Trigonal Mg3Zn2 from first principles

The starting structure is a calculated one from the Alexandria database (agm003193704).

Structure relaxed by r2SCAN in our DFT code. Relaxed separately: PBEsol (our DFT code).

Computing times, on virtual CPUs of a shared AMD EPYC server
Method | k-points | One run
r2SCAN (our DFT code) | 9×9×6 | 33 s on 1 CPU
PBEsol (our DFT code) | 9×9×6 | 25 s on 1 CPU
SCAN (VASP) | 9×9×6 | not given
mBEEF (VASP) | 9×9×6 | not given
HSE06 (our DFT code) | 7×7×5 | 67 s on 2 CPUs
HSEsol+SOC (our DFT code) | 7×7×5 | 5 min on 8 CPUs
One run is the wall time to compute the 5-atom cell from scratch, at fixed geometry with those k-points, plus any analysis of its bands, orbitals and charges, which differs between methods.

The plasma energy is the unscreened one, from the bands' slopes on the Fermi surface, which was sampled on a fine grid of its own, and not on the k-mesh. It is not the plasmon's energy, which is shifted by transitions between bands. Among metals that have been measured, Drude fits to optical data mostly come within 10% of such values for simple and noble metals. They are up to about 40% lower for transition metals and their compounds, and lower still for strongly correlated ones. The mean over directions is a root mean square. The resistivity is only the part that phonons cause in a perfect, ordered crystal, by the Boltzmann equation with harmonic phonons and no thermal expansion. In tests, half of 74 compounds measured 1.1 to 2 times r2SCAN's value, or 1.2 to 2.1 times PBEsol's, in part from their defects. A quarter measured more, carbides often several times as much, and a few about a third less than was computed. The mean over directions is the inverse of the mean conductivity, and is near a polycrystal's value.

Formation energy (eV/atom): r2SCAN gives −0.048, PBEsol gives −0.030
Volume per atom (Å³): r2SCAN gives 19.66, PBEsol gives 19.50
Resistivity from phonons at 300 K (mean over directions), in μΩ cm: r2SCAN gives 8.68, PBEsol gives 8.63
Drude plasma energy (mean over directions), in eV: r2SCAN gives 5.26, PBEsol gives 5.35

It has no band gap in r2SCAN. It has none in HSE06 or HSEsol+SOC either.

At 0 K, r2SCAN finds no imaginary vibration in a supercell of 90 atoms.

{"space_group": "P-3m1 (No. 164)", "abc_angstrom": [4.553, 4.553, 5.477], "angles": [90, 90, 120], "sites": [["Mg", "1a", 0, 0, 0], ["Mg", "2d", 0.3333, 0.6667, 0.3527], ["Zn", "2d", 0.6667, 0.3333, 0.1433]]}